Relaxed structures: VNbS4

Films of VNbS4 with (100) faces were cut to different thicknesses. Each has the bulk's composition, and bare surfaces. Indices refer to the conventional cell of the ordered crystal (Cmmm). On the tetragonal axes of the simpler crystal in which V and Nb aren't told apart, (100) is of the type {110}. The in-plane lattice was held at the bulk's, and all atoms relaxed.

The (100) surface of VNbS4 (Cmmm), 4.1 Å film, relaxed in PBEsol (VASP):
6
Lattice="3.2158 0 0 0 8.2788 0 0 0 16.2611" pbc="T T F"
S 1.608 4.139 6.517
Nb 1.608 0 8.131
S 0 1.746 8.131
V 0 4.139 8.131
S 0 6.533 8.131
S 1.608 4.139 9.744

The (100) surface of VNbS4 (Cmmm), 8.2 Å film, relaxed in PBEsol (VASP):
12
Lattice="3.2158 0 0 0 8.2788 0 0 0 20.3698" pbc="T T F"
S 1.608 4.139 6.271
V 0 4.139 7.791
S 0 1.713 7.977
S 0 6.566 7.977
Nb 1.608 0 8.516
S 1.608 4.139 9.566
S 1.608 0 10.804
Nb 1.608 4.139 11.854
S 0 2.426 12.392
S 0 5.852 12.392
V 0 0 12.579
S 1.608 0 14.099

The (100) surface of VNbS4 (Cmmm), 12.3 Å film, relaxed in PBEsol (VASP):
18
Lattice="3.2158 0 0 0 8.2788 0 0 0 24.4785" pbc="T T F"
S 1.608 4.139 6.472
S 0 1.745 8.001
V 0 4.139 8.033
S 0 6.534 8.001
Nb 1.608 0 8.298
S 1.608 4.139 9.727
S 1.608 0 10.598
V 0 0 12.239
S 0 2.352 12.239
Nb 1.608 4.139 12.239
S 0 5.927 12.239
S 1.608 0 13.88
S 1.608 4.139 14.752
Nb 1.608 0 16.18
V 0 4.139 16.446
S 0 1.745 16.477
S 0 6.534 16.477
S 1.608 4.139 18.007

The (100) surface of VNbS4 (Cmmm), 16.4 Å film, relaxed in PBEsol (VASP):
24
Lattice="3.2158 0 0 0 8.2788 0 0 0 28.5872" pbc="T T F"
S 1.608 4.139 6.362
S 0 1.717 7.941
V 0 4.139 7.917
S 0 6.562 7.941
Nb 1.608 0 8.406
S 1.608 4.139 9.611
S 1.608 0 10.681
Nb 1.608 4.139 12.063
S 0 2.355 12.201
S 0 5.924 12.201
V 0 0 12.408
S 1.608 0 13.989
S 1.608 4.139 14.598
V 0 4.139 16.179
S 0 1.784 16.386
S 0 6.494 16.386
Nb 1.608 0 16.524
S 1.608 4.139 17.906
S 1.608 0 18.977
Nb 1.608 4.139 20.181
S 0 2.422 20.646
S 0 5.856 20.646
V 0 0 20.67
S 1.608 0 22.225
